Trigonal Zr2AgAl3 from first principles

Zr2AgAl3 was derived from Zr2AuAl3 (R-3m) by replacing Au by Ag.

We optimised the atoms and lattice with plane-wave r2SCAN in our DFT code, keeping the symmetry. For comparison we relaxed it with the hybrid HSE06 (our DFT code).

Computing times, on virtual CPUs of a shared AMD EPYC server
Method | k-points | One run
r2SCAN (our DFT code) | 9×9×9 | 37 s on 1 CPU
r2SCAN+SOC (our DFT code) | 9×9×9 | 94 s on 1 CPU
HSE06 (our DFT code) | 7×7×7 | 53 s on 4 CPUs
HISS (our DFT code) | 7×7×7 | 70 s on 4 CPUs
One run is the wall time to compute the 6-atom cell from scratch, at fixed geometry with those k-points, plus any analysis of its bands, orbitals and charges, which differs between methods.

The plasma energy is the unscreened one, from the bands' slopes on the Fermi surface, which was sampled on a fine grid of its own, and not on the k-mesh. It is not the plasmon's energy, which is shifted by transitions between bands. Among metals that have been measured, Drude fits to optical data mostly come within 10% of such values for simple and noble metals. They are up to about 40% lower for transition metals and their compounds, and lower still for strongly correlated ones. The mean over directions is a root mean square. The resistivity is only the part that phonons cause in a perfect, ordered crystal, by the Boltzmann equation with harmonic phonons and no thermal expansion. ABINIT's is scaled to our DFT code's PBEsol plasma energy. In tests, half of 74 compounds measured 1.1 to 2 times r2SCAN's value, or 1.2 to 2.1 times PBEsol's, in part from their defects. A quarter measured more, carbides often several times as much, and a few about a third less than was computed. The mean over directions is the inverse of the mean conductivity, and is near a polycrystal's value. HSE06 tends to make a metal's bands too wide and its moments too large, so a GGA is often nearer to measurement.

data_Zr2AgAl3
_symmetry_space_group_name_H-M 'R-3m'
_symmetry_Int_Tables_number 166
_cell_length_a 5.37
_cell_length_b 5.37
_cell_length_c 12.865
_cell_angle_alpha 90
_cell_angle_beta 90
_cell_angle_gamma 120
loop_
_atom_site_label
_atom_site_fract_x
_atom_site_fract_y
_atom_site_fract_z
Al1 0 0.5 0.5
Zr1 0 0 0.3766
Ag1 0 0 0

Property | r2SCAN | HSE06
Formation energy (eV/atom) | −0.503 | −0.490
Volume per atom (Å³) | 17.85 | 17.85
Resistivity from phonons at 300 K (mean over directions), in μΩ cm | 41.3 | n/a
Drude plasma energy (mean over directions), in eV | 2.94 | n/a

It has no band gap in r2SCAN, and the states at the Fermi level are mainly Zr d. It has none in HSE06 or HISS either.

At 0 K, r2SCAN finds no imaginary vibration in a supercell of 48 atoms.